Relaxed structures: RbFePBr

A uniaxial stress strained RbFePBr along [001]. Positive strain is tensile. Indices refer to the conventional cell of the ordered crystal (Cc). The atoms and the rest of the lattice relaxed, so that the only stress is the imposed one.

RbFePBr (Cc), relaxed in PBE (CP2K) (doubtful):
{"group": "Cc", "cell": {"a": 7.611, "b": 12.346, "c": 5.324, "beta": 110.35}, "sites": [["Br", "4a", 0.197, 0.1054, 0.098], ["Fe", "4a", 0.4753, 0.4998, 0.7366], ["P", "4a", 0.3113, 0.4085, 0.9053], ["Rb", "4a", 0.0164, 0.3481, 0.2601]]}

RbFePBr (Cc), +1% uniaxial strain along [001], relaxed in PBEsol (VASP) (doubtful):
{"group": "Cc", "cell": {"a": 7.293, "b": 11.788, "c": 5.29, "beta": 111.24}, "sites": [["Br", "4a", 0.202, 0.1078, 0.0997], ["Fe", "4a", 0.4802, 0.4993, 0.7396], ["P", "4a", 0.3086, 0.4059, 0.9053], ["Rb", "4a", 0.0092, 0.3501, 0.2555]]}

RbFePBr (Cc), +1% uniaxial strain along [001], relaxed in PBE (CP2K) (doubtful):
{"group": "Cc", "cell": {"a": 7.589, "b": 12.32, "c": 5.377, "beta": 110.61}, "sites": [["Br", "4a", 0.1976, 0.1053, 0.0984], ["Fe", "4a", 0.4752, 0.4998, 0.7365], ["P", "4a", 0.3112, 0.4088, 0.9051], ["Rb", "4a", 0.016, 0.3485, 0.26]]}

RbFePBr (Cc), +2% uniaxial strain along [001], relaxed in PBEsol (VASP) (doubtful):
{"group": "Cc", "cell": {"a": 7.265, "b": 11.774, "c": 5.342, "beta": 111.51}, "sites": [["Br", "4a", 0.2029, 0.1077, 0.1002], ["Fe", "4a", 0.4802, 0.4994, 0.7396], ["P", "4a", 0.3084, 0.4063, 0.905], ["Rb", "4a", 0.0086, 0.3503, 0.2552]]}

RbFePBr (Cc), +2% uniaxial strain along [001], relaxed in PBE (CP2K) (doubtful):
{"group": "Cc", "cell": {"a": 7.566, "b": 12.295, "c": 5.43, "beta": 110.87}, "sites": [["Br", "4a", 0.1983, 0.1053, 0.0988], ["Fe", "4a", 0.4752, 0.4998, 0.7363], ["P", "4a", 0.3111, 0.4091, 0.905], ["Rb", "4a", 0.0154, 0.3488, 0.2599]]}

RbFePBr (Cc), +3% uniaxial strain along [001], relaxed in PBEsol (VASP) (doubtful):
{"group": "Cc", "cell": {"a": 7.237, "b": 11.753, "c": 5.395, "beta": 111.8}, "sites": [["Br", "4a", 0.2038, 0.1076, 0.1007], ["Fe", "4a", 0.4802, 0.4993, 0.7395], ["P", "4a", 0.3081, 0.4065, 0.905], ["Rb", "4a", 0.0079, 0.3505, 0.2548]]}

RbFePBr (Cc), +3% uniaxial strain along [001], relaxed in PBE (CP2K) (doubtful):
{"group": "Cc", "cell": {"a": 7.544, "b": 12.275, "c": 5.483, "beta": 111.13}, "sites": [["Br", "4a", 0.199, 0.1051, 0.0993], ["Fe", "4a", 0.4752, 0.4999, 0.7365], ["P", "4a", 0.3109, 0.4095, 0.905], ["Rb", "4a", 0.0149, 0.3491, 0.2592]]}

RbFePBr (Cc), +3% uniaxial strain along [001], other dimensions held, relaxed in PBEsol (VASP) (doubtful):
{"group": "Cc", "cell": {"a": 7.354, "b": 11.807, "c": 5.395, "beta": 111.5}, "sites": [["Br", "4a", 0.2004, 0.1071, 0.0993], ["Fe", "4a", 0.4797, 0.4994, 0.7393], ["P", "4a", 0.3102, 0.4072, 0.9055], ["Rb", "4a", 0.0096, 0.351, 0.2559]]}

RbFePBr (Cc), +3% uniaxial strain along [001], other dimensions held, relaxed in PBE (CP2K) (doubtful):
{"group": "Cc", "cell": {"a": 7.641, "b": 12.346, "c": 5.483, "beta": 110.9}, "sites": [["Br", "4a", 0.1961, 0.1048, 0.0979], ["Fe", "4a", 0.4747, 0.5, 0.7364], ["P", "4a", 0.3122, 0.4102, 0.9053], ["Rb", "4a", 0.017, 0.3494, 0.2603]]}
